Computed properties of AgCuHg (Imma)

The starting structure is that of MgCu2 (Fd-3m), with half of the Cu replaced by Ag and Mg replaced by Hg in one ordered arrangement.

Method
GPAW relaxed the cell in PBEsol, with GPAW's PBE PAW data sets, plane waves to 550 eV, Gaussian smearing of 0.1 eV. A copy was also relaxed with the machine-learned potential MACE-MPA-0.

Computing times, on virtual CPUs of a shared server
Method | k-points | One run
PBEsol (GPAW) | 10×10×10 | 2.6 min on 6 CPUs
r2SCAN+rVV10 (VASP) | 10×10×10 | not given
MACE-MPA-0 | n/a | under 1 s on 1 CPU
One run is the wall time to compute the 6-atom cell from scratch, at fixed geometry with those k-points, plus any analysis of its bands, orbitals and charges, which differs between methods.

A machine-learned potential finds that this structure, once disturbed, distorts and gains at least 23 meV per atom. The density of states is a broadened average over interpolated bands, and can be 20% or more from the value at the Fermi level itself.

Structure
The crystal is orthorhombic (Imma). Its primitive cell in extended XYZ format, in Å:
6
Lattice="-2.7932 2.5328 3.569 2.7932 -2.5328 3.569 2.7932 2.5328 -3.569" pbc="T T T"
Cu 0 0 0
Cu 0 2.533 0
Ag 1.397 1.266 1.785
Ag -1.397 1.266 1.785
Hg 2.793 1.266 -0.968
Hg 0 1.266 4.537

Stability
At 0 K, MACE-MPA-0 finds it unstable, with imaginary vibration at the zone centre (down to 41i cm⁻¹). In PBEsol it is unstable against its elements.

Properties
Method | Formation energy (eV/atom) | Volume per atom (Å³) | Bulk modulus (GPa) | Density of states at E_F (states/eV per atom)
PBEsol | 0.116 | 16.83 | n/a | 0.31
MACE-MPA-0 | 0.151 | 17.98 | 69 | n/a

It has no band gap in PBEsol. Local-orbital PW91 in the program SIESTA disagrees on the formation energy, giving −0.028 eV/atom.